Crystal record: Sc3AlGe (Pm-3m)

Sc3AlGe was modelled from Sc3AlC (Pm-3m) by replacing C by Ge.

The geometry is from PBE (GPAW, 500 eV cutoff) under symmetry constraints. Values from the machine-learned potential PET-OMat-S, r2SCAN (VASP) and LDA (VASP) follow a separate relaxation.

Computing times, on virtual CPUs of a shared server
Method | k-points | One run
PBE (GPAW) | 9×9×9 | 4.2 min on 2 CPUs
LDA (VASP) | 9×9×9 | not given
r2SCAN (VASP) | 9×9×9 | not given
HSE06 (VASP) | 5×5×5 | not given
PET-OMat-S | n/a | under 1 s on 1 CPU
One run is the wall time to compute the 5-atom cell from scratch, at fixed geometry with those k-points, plus any analysis of its bands, orbitals and charges, which differs between methods.

A machine-learned potential finds that this structure, once disturbed, distorts and gains at least 336 meV per atom.

The crystal is cubic (Pm-3m). Its primitive cell in POSCAR format:
Sc3AlGe
1.0
5.0163 0 0
0 5.0163 0
0 0 5.0163
Ge Al Sc
1 1 3
Direct
0.5 0.5 0.5
0 0 0
0 0.5 0.5
0.5 0.5 0
0.5 0 0.5

Property | PBE | PET-OMat-S | r2SCAN | LDA
Formation energy (eV/atom) | −0.143 | −0.137 | n/a | −0.148
Volume per atom (Å³) | 25.25 | 25.39 | 25.11 | 23.76
Bulk modulus (GPa) | 61 | 60 | 64 | 69
Shear modulus (GPa) | 38 | 38 | 44 | 42
Debye temperature from elasticity (K) | 396 | 396 | 422 | 411
Highest TO phonon at Γ (cm⁻¹) | 374 | 371 | n/a | 395

It has no band gap in PBE.

At 0 K, PBE finds it unstable, with imaginary vibration at the zone centre (down to 34i cm⁻¹).